Relaxed structures: Mg4SnGeSi2N8

In Mg4SnGeSi2N8, every Ge atom was replaced by Zr or Hf. Each began in the structure of Mg4SnGeSi2N8, and the atoms and the lattice relaxed within its symmetry.

Mg4SnGeSi2N8 (P1), relaxed in revTPSS (VASP):
16
Lattice="-5.1812 0.0029 -0.0084 -0.0031 5.5171 -0.0046 -0.0108 0.0055 -6.633" pbc="T T T"
N -0.494 4.446 -5.983
Mg -0.012 0.989 -5.826
Sn -2.572 4.553 -5.795
N -3.084 1.037 -5.635
Si -2.573 1.783 -4.12
N -3.095 3.452 -4.135
Mg -0.013 3.621 -4.087
N -0.812 1.67 -4.019
N -3.268 1.023 -2.697
Ge -5.16 0.97 -2.489
Mg -2.586 4.595 -2.508
N -0.499 4.658 -2.279
N -0.483 2.037 -0.974
Mg -2.601 1.871 -0.889
Si -5.123 3.734 -0.874
N -3.383 3.763 -0.849

Mg4ZrSnSi2N8 (P1), relaxed in PBEsol (VASP):
16
Lattice="-5.2064 -0.0061 -0.005 0.0066 5.6657 0.0016 -0.0065 -0.0018 -6.6546" pbc="T T T"
N -0.513 4.637 -6.005
Mg -5.206 0.997 -5.851
Sn -2.581 4.684 -5.8
N -3.115 1.012 -5.637
Si -2.553 1.842 -4.174
N -0.807 1.806 -4.153
N -3.113 3.517 -4.172
Mg -0.008 3.712 -4.156
N -3.13 1.04 -2.703
Zr -0.004 0.969 -2.49
Mg -2.603 4.65 -2.506
N -0.505 4.638 -2.289
N -0.488 2.137 -0.861
Mg -2.608 1.959 -0.828
Si -5.17 3.809 -0.827
N -3.415 3.862 -0.806

Mg4ZrSnSi2N8 (P1), relaxed in revTPSS (VASP):
16
Lattice="-5.2216 -0.0061 -0.0046 0.0066 5.6867 0.0007 -0.0059 -0.0007 -6.6804" pbc="T T T"
N -0.503 4.657 -6.03
Mg -5.221 1.005 -5.874
Sn -2.59 4.701 -5.822
N -3.125 1.024 -5.658
Si -2.56 1.848 -4.19
N -0.812 1.815 -4.173
N -3.124 3.524 -4.182
Mg -0.009 3.727 -4.173
N -3.133 1.042 -2.717
Zr -0.006 0.974 -2.5
Mg -2.61 4.665 -2.517
N -0.507 4.652 -2.295
N -0.491 2.15 -0.861
Mg -2.615 1.966 -0.832
Si -5.185 3.823 -0.83
N -3.427 3.873 -0.816

Mg4HfSnSi2N8 (P1), relaxed in PBEsol (VASP):
16
Lattice="-5.2019 -0.0058 -0.0047 0.0064 5.6513 0.0003 -0.0061 -0.0001 -6.6476" pbc="T T T"
N -0.51 4.618 -5.996
Mg -5.202 0.997 -5.845
Sn -2.578 4.672 -5.795
N -3.108 1.015 -5.635
Si -2.552 1.837 -4.168
N -3.108 3.511 -4.166
N -0.805 1.791 -4.134
Mg -0.008 3.703 -4.145
N -3.152 1.04 -2.704
Hf -5.199 0.962 -2.491
Mg -2.6 4.646 -2.504
N -0.503 4.646 -2.283
N -0.484 2.125 -0.876
Mg -2.605 1.951 -0.835
Si -5.164 3.799 -0.83
N -3.41 3.851 -0.809

Mg4HfSnSi2N8 (P1), relaxed in revTPSS (VASP):
16
Lattice="-5.216 -0.0059 -0.0043 0.0065 5.671 -0.001 -0.0056 0.0013 -6.6722" pbc="T T T"
N -0.5 4.636 -6.02
Mg -5.217 1.004 -5.867
Sn -2.586 4.688 -5.816
N -3.117 1.027 -5.655
Si -2.558 1.843 -4.183
N -0.809 1.799 -4.152
N -3.118 3.518 -4.175
Mg -0.009 3.717 -4.159
N -3.156 1.041 -2.719
Hf -5.215 0.967 -2.501
Mg -2.607 4.661 -2.514
N -0.506 4.661 -2.288
N -0.486 2.137 -0.879
Mg -2.612 1.957 -0.84
Si -5.178 3.813 -0.833
N -3.421 3.861 -0.819

Mg4HfSnSi2N8 (P1), held on the lattice of Mg4SnGeSi2N8, relaxed in PBEsol (VASP):
16
Lattice="-5.1593 0.0028 -0.0086 -0.0029 5.493 -0.0034 -0.011 0.0042 -6.6042" pbc="T T T"
N -0.513 4.493 -5.956
Mg -5.157 0.992 -5.809
Sn -2.562 4.547 -5.766
N -3.099 1.014 -5.605
N -0.806 1.747 -4.12
Si -2.538 1.797 -4.141
N -3.105 3.445 -4.136
Mg -0.014 3.625 -4.127
N -3.117 1.016 -2.68
Hf -5.155 0.95 -2.486
Mg -2.58 4.514 -2.49
N -0.517 4.494 -2.279
N -0.504 2.04 -0.857
Mg -2.583 1.878 -0.834
Si -5.128 3.697 -0.829
N -3.388 3.75 -0.815

Mg4HfSnSi2N8 (P1), held on the lattice of Mg4SnGeSi2N8, relaxed in revTPSS (VASP):
16
Lattice="-5.1817 0.0033 -0.009 -0.0035 5.5179 -0.004 -0.0115 0.0049 -6.6335" pbc="T T T"
N -0.506 4.515 -5.984
Mg -5.18 1.001 -5.836
Sn -2.575 4.566 -5.791
N -3.114 1.027 -5.63
Si -2.549 1.804 -4.16
N -0.813 1.756 -4.14
N -3.121 3.454 -4.147
Mg -0.015 3.642 -4.143
N -3.129 1.018 -2.697
Hf -5.179 0.957 -2.498
Mg -2.591 4.534 -2.501
N -0.52 4.515 -2.284
N -0.507 2.054 -0.86
Mg -2.595 1.886 -0.84
Si -5.15 3.715 -0.832
N -3.407 3.763 -0.826
